Crystal record: Pd3In2S2 (R-3m)

Pd3In2S2 was derived from Rh3In2S2 (R-3m) by replacing Rh by Pd.

Method
The geometry is from r2SCAN (our DFT code, 500 eV cutoff) under symmetry constraints. Single-point runs followed with the hybrid HSE06 (our DFT code). Values from PBEsol (our DFT code) follow a separate relaxation.

Computing times, on virtual CPUs of a shared AMD EPYC server
Method | k-points | One run
r2SCAN (our DFT code) | 8×8×8 | 54 s on 1 CPU
PBEsol (our DFT code) | 8×8×8 | 29 s on 1 CPU
MS-B86bl (VASP) | 8×8×8 | not given
r2SCAN+D3(BJ) (our DFT code) | 8×8×8 | 35 s on 1 CPU
HSE06 (our DFT code) | 8×8×8 | 58 s on 8 CPUs
PBEsol+DMFT (w2dynamics) | 8×8×8 | not given
One run is the wall time to compute the 7-atom cell from scratch, at fixed geometry with those k-points, plus any analysis of its bands, orbitals and charges, which differs between methods. DMFT's k-points and times are for primitive cells, which can have fewer atoms, and one run covers its bands and all the iterations of its loop.

The formation energy's elemental references include the S8 molecule. The resistivity is only the part that phonons cause in a perfect, ordered crystal, by the Boltzmann equation with harmonic phonons and no thermal expansion. In tests, half of 74 compounds measured 1.1 to 2 times r2SCAN's value, or 1.2 to 2.1 times PBEsol's, in part from their defects. A quarter measured more, carbides often several times as much, and a few about a third less than was computed. The mean over directions is the inverse of the mean conductivity, and is near a polycrystal's value. HSE06 tends to make a metal's bands too wide and its moments too large, so a GGA is often nearer to measurement. The density of states is a broadened average over interpolated bands, and can be 20% or more from the value at the Fermi level itself.

Structure
The crystal is trigonal, R-3m (No. 166, hexagonal axes), with a = 5.801 Å, c = 13.656 Å. Its sites are S 6c (0, 0, 0.2859); Pd 9d (0, 1/2, 1/2); In 3a (0, 0, 0), 3b (0, 0, 1/2).

Properties
Property | Method and value
Formation energy (eV/atom) | r2SCAN gives −0.555, PBEsol gives −0.515
Volume per atom (Å³) | r2SCAN gives 18.95, PBEsol gives 18.36
Resistivity from phonons at 300 K (mean over directions), in μΩ cm | r2SCAN gives 61.9, PBEsol gives 53.0
Bulk modulus (GPa) | PBEsol gives 85
Density of states at E_F (states/eV per atom) | r2SCAN gives 0.40, HSE06 gives 0.29, PBEsol gives 0.43

It has no band gap in r2SCAN. It has none in HSE06 either. Dynamical mean-field theory (PBEsol+DMFT in w2dynamics; U = 5.1 eV and J = 0.7 eV on Pd d; a static U of 3 eV on S p) describes the paramagnet at 600 K. Such results depend on U and J, and some true Mott insulators stay metals. The paramagnet is a Fermi liquid. It has a mass enhancement of 1.0 and no large unscreened d moment.

Stability
At 0 K, r2SCAN finds no imaginary vibration in a supercell of 56 atoms.